Relaxed structures: Cd2SnO4

In Cd2SnO4, one Sn atom in 4 was replaced by Co or Ni. All runs used one cell of 28 atoms, in which the atoms and the lattice relaxed.

Co substituting for Sn in Cd2SnO4 (Pbam), 1 in 4, spin-polarized, relaxed in HSE06:
{"group": "C2/m", "cell": {"a": 11.065, "b": 6.293, "c": 9.884, "beta": 90.74}, "sites": [["Cd", "8j", 0.0295, 0.2534, 0.6822], ["Cd", "8j", 0.2206, 0.2508, 0.1708], ["Co", "2b", 0, 0.5, 0], ["O", "4i", 0.0634, 0.5, 0.1753], ["O", "4i", 0.0696, 0, 0.1905], ["O", "4i", 0.1822, 0.5, 0.6915], ["O", "4i", 0.1833, 0, 0.6943], ["O", "8j", 0.1101, 0.2675, 0.9606], ["O", "8j", 0.132, 0.2508, 0.4579], ["Sn", "2a", 0, 0, 0], ["Sn", "4i", 0.2493, 0, 0.4999]]}

Co substituting for Sn in Cd2SnO4 (Pbam), 1 in 4, spin-polarized, relaxed in PBEsol:
{"group": "C2/m", "cell": {"a": 11.063, "b": 6.288, "c": 9.855, "beta": 90.73}, "sites": [["Cd", "8j", 0.0305, 0.2542, 0.682], ["Cd", "8j", 0.2203, 0.2512, 0.1692], ["Co", "2b", 0, 0.5, 0], ["O", "4i", 0.0612, 0.5, 0.1759], ["O", "4i", 0.0691, 0, 0.1939], ["O", "4i", 0.1839, 0.5, 0.6942], ["O", "4i", 0.1845, 0, 0.6968], ["O", "8j", 0.1112, 0.2691, 0.9617], ["O", "8j", 0.1297, 0.2512, 0.4604], ["Sn", "2a", 0, 0, 0], ["Sn", "4i", 0.2491, 0, 0.4999]]}

Co substituting for Sn in Cd2SnO4 (Pbam), 1 in 4, spin-polarized, relaxed in r2SCAN:
{"group": "C2/m", "cell": {"a": 11.101, "b": 6.307, "c": 9.848, "beta": 90.7}, "sites": [["Cd", "8j", 0.0304, 0.2535, 0.6821], ["Cd", "8j", 0.2199, 0.2508, 0.1702], ["Co", "2b", 0, 0.5, 0], ["O", "4i", 0.0625, 0.5, 0.1761], ["O", "4i", 0.0691, 0, 0.1923], ["O", "4i", 0.1831, 0.5, 0.6929], ["O", "4i", 0.1843, 0, 0.6957], ["O", "8j", 0.1106, 0.267, 0.9602], ["O", "8j", 0.1314, 0.2509, 0.4587], ["Sn", "2a", 0, 0, 0], ["Sn", "4i", 0.2493, 0, 0.4999]]}

Co substituting for Sn in Cd2SnO4 (Pbam), 1 in 4, spin-polarized, relaxed in HISS:
{"group": "C2/m", "cell": {"a": 10.992, "b": 6.25, "c": 9.837, "beta": 90.76}, "sites": [["Cd", "8j", 0.0285, 0.2534, 0.6825], ["Cd", "8j", 0.2217, 0.2508, 0.1711], ["Co", "2b", 0, 0.5, 0], ["O", "4i", 0.0646, 0.5, 0.1747], ["O", "4i", 0.0706, 0, 0.1892], ["O", "4i", 0.1814, 0.5, 0.6902], ["O", "4i", 0.1822, 0, 0.6932], ["O", "8j", 0.1096, 0.2675, 0.9597], ["O", "8j", 0.1327, 0.2509, 0.4566], ["Sn", "2a", 0, 0, 0], ["Sn", "4i", 0.2492, 0, 0.5]]}

Ni substituting for Sn in Cd2SnO4 (Pbam), 1 in 4, relaxed in HSE06:
{"group": "C2/m", "cell": {"a": 11.075, "b": 6.278, "c": 9.887, "beta": 90.8}, "sites": [["Cd", "8j", 0.0297, 0.2545, 0.6824], ["Cd", "8j", 0.2202, 0.2516, 0.171], ["Ni", "2b", 0, 0.5, 0], ["O", "4i", 0.0641, 0.5, 0.1768], ["O", "4i", 0.0691, 0, 0.1898], ["O", "4i", 0.1824, 0, 0.6941], ["O", "4i", 0.1837, 0.5, 0.6918], ["O", "8j", 0.1098, 0.2705, 0.9608], ["O", "8j", 0.1319, 0.2515, 0.4579], ["Sn", "2a", 0, 0, 0], ["Sn", "4i", 0.2489, 0, 0.4999]]}

Ni substituting for Sn in Cd2SnO4 (Pbam), 1 in 4, relaxed in PBEsol:
{"group": "C2/m", "cell": {"a": 11.067, "b": 6.288, "c": 9.856, "beta": 90.67}, "sites": [["Cd", "8j", 0.0305, 0.255, 0.6819], ["Cd", "8j", 0.2196, 0.2519, 0.1702], ["Ni", "2b", 0, 0.5, 0], ["O", "4i", 0.0631, 0.5, 0.1785], ["O", "4i", 0.0681, 0, 0.1926], ["O", "4i", 0.1833, 0, 0.6964], ["O", "4i", 0.1853, 0.5, 0.6947], ["O", "8j", 0.1112, 0.2716, 0.9618], ["O", "8j", 0.1298, 0.2518, 0.4604], ["Sn", "2a", 0, 0, 0], ["Sn", "4i", 0.2486, 0, 0.4997]]}

Ni substituting for Sn in Cd2SnO4 (Pbam), 1 in 4, relaxed in r2SCAN:
{"group": "C2/m", "cell": {"a": 11.114, "b": 6.292, "c": 9.853, "beta": 90.69}, "sites": [["Cd", "8j", 0.0304, 0.2548, 0.682], ["Cd", "8j", 0.2195, 0.2518, 0.1708], ["Ni", "2b", 0, 0.5, 0], ["O", "4i", 0.0639, 0.5, 0.1784], ["O", "4i", 0.0685, 0, 0.1913], ["O", "4i", 0.1829, 0, 0.6952], ["O", "4i", 0.1848, 0.5, 0.6934], ["O", "8j", 0.1104, 0.27, 0.9603], ["O", "8j", 0.1314, 0.2517, 0.4586], ["Sn", "2a", 0, 0, 0], ["Sn", "4i", 0.2487, 0, 0.4998]]}

Ni substituting for Sn in Cd2SnO4 (Pbam), 1 in 4, relaxed in HISS:
{"group": "C2/m", "cell": {"a": 10.996, "b": 6.235, "c": 9.837, "beta": 90.8}, "sites": [["Cd", "8j", 0.0287, 0.2543, 0.6826], ["Cd", "8j", 0.2213, 0.2515, 0.1711], ["Ni", "2b", 0, 0.5, 0], ["O", "4i", 0.0652, 0.5, 0.1758], ["O", "4i", 0.0703, 0, 0.1886], ["O", "4i", 0.1814, 0, 0.6931], ["O", "4i", 0.1825, 0.5, 0.6906], ["O", "8j", 0.1092, 0.2705, 0.9597], ["O", "8j", 0.1326, 0.2514, 0.4566], ["Sn", "2a", 0, 0, 0], ["Sn", "4i", 0.2489, 0, 0.4999]]}
